LaLuScAu3 (I4/mmm)

LaLuScAu3 was modelled from LaSc2Ag3 (P4/mmm) by replacing 50% of the Sc by Lu in an ordered pattern, then replacing Ag by Au.

Method
The geometry is from r2SCAN (500 eV cutoff) under symmetry constraints. Values from the hybrid HSE06, PBEsol and the machine-learned potential MACE-MPA-0 follow a separate relaxation.

Computing times, on virtual CPUs of a shared Intel Xeon server
Method | k-points | One run
r2SCAN | 6×6×6 | 3.9 min on 1 CPU
PBEsol | 6×6×6 | 3.1 min on 1 CPU
r2SCAN+SOC | 6×6×6 | 4.9 min on 4 CPUs
HSE06 | 6×6×6 | 2.4 min on 16 CPUs
HISS | 6×6×6 | 2.2 min on 16 CPUs
MACE-MPA-0 | n/a | 1.2 s on 1 CPU
One run is the wall time to compute the 12-atom cell from scratch, at fixed geometry with those k-points, plus any analysis of its bands, orbitals and charges, which differs between methods.

HSE06 tends to make a metal's bands too wide and its moments too large, so a GGA is often nearer to measurement. The density of states is a broadened average over interpolated bands, and can be 20% or more from the value at the Fermi level itself.

Properties
Property | r2SCAN | HSE06 | PBEsol | MACE-MPA-0
Formation energy (eV/atom) | −0.874 | −0.832 | −0.807 | −0.826
Volume per atom (Å³) | 22.30 | 22.59 | 21.64 | 22.70
Bulk modulus (GPa) | n/a | n/a | n/a | 84
Density of states within 0.4 eV of E_F (states/eV per atom) | 0.72 | 0.59 | 0.79 | n/a
Highest phonon at Γ (cm⁻¹) | 186 | n/a | 187 | 168

It has no band gap in r2SCAN. It has none in HSE06 or HISS either.

Stability
At 0 K, r2SCAN finds no imaginary vibration at the zone centre.

Structure
The crystal is tetragonal (I4/mmm). Its primitive cell in POSCAR format:
LaLuScAu3
1.0
-3.5202 3.5202 0
-3.5202 -3.5202 0
3.5202 0 10.7953
Lu Sc Au La
2 2 6 2
Direct
0.1731 0.1731 0.3463
0.8269 0.8269 0.6537
0.6701 0.6701 0.3403
0.3299 0.3299 0.6597
0.25 0.75 0.5
0.75 0.25 0.5
0.1017 0.6017 0.2034
0.6017 0.1017 0.2034
0.3983 0.8983 0.7966
0.8983 0.3983 0.7966
0 0 0
0.5 0.5 0